Li2LaRh (Cmcm)

Li2LaRh was modelled from Mg2LaRh (Cmcm) by replacing Mg by Li.

How was it computed?
We optimised the atoms and lattice with plane-wave PBEsol in Quantum ESPRESSO, keeping the symmetry. For comparison we relaxed it with the machine-learned potential PET-MAD-S 1.6.

Computing times, on virtual CPUs of a shared Intel Xeon server
Method | k-points | One run
PBEsol (Quantum ESPRESSO) | 10×10×4 | 6.8 min on 16 CPUs
PET-MAD-S 1.6 | n/a | under 1 s on 1 CPU
PBEsol+DMFT (w2dynamics) | 10×10×4 | not given
One run is the wall time to compute the 8-atom cell from scratch, at fixed geometry with those k-points, plus any analysis of its bands, orbitals and charges, which differs between methods. DMFT's k-points and times are for primitive cells, which can have fewer atoms, and one run covers its bands and all the iterations of its loop.

The density of states is a broadened average over interpolated bands, and can be 20% or more from the value at the Fermi level itself.

Where are the atoms?
data_Li2LaRh
_symmetry_space_group_name_H-M 'Cmcm'
_symmetry_Int_Tables_number 63
_cell_length_a 3.951
_cell_length_b 9.449
_cell_length_c 8.839
_cell_angle_alpha 90
_cell_angle_beta 90
_cell_angle_gamma 90
loop_
_atom_site_label
_atom_site_fract_x
_atom_site_fract_y
_atom_site_fract_z
Li1 0 0.6672 0.052
Rh1 0 0.2509 0.25
La1 0 0.0595 0.75

What is known of its stability?
At 0 K, PET-MAD-S 1.6 finds no imaginary vibration in a supercell of 64 atoms.

What does the calculation predict?
Method | Formation energy (eV/atom) | Volume per atom (Å³) | Bulk modulus (GPa) | Density of states at E_F (states/eV per atom)
PBEsol | −0.237 | 20.62 | n/a | 0.55
PET-MAD-S 1.6 | −0.321 | 20.84 | 40 | n/a

It has no band gap in PBEsol, and the states at the Fermi level are mainly La d and Rh d. Dynamical mean-field theory (PBEsol+DMFT in w2dynamics; U = 4.5 eV and J = 0.67 eV on Rh d; no 4f states) describes the paramagnet at 600 K. Such results depend on U and J. The paramagnet is a Fermi liquid. It has a mass enhancement of 1.0 and no large unscreened d moment.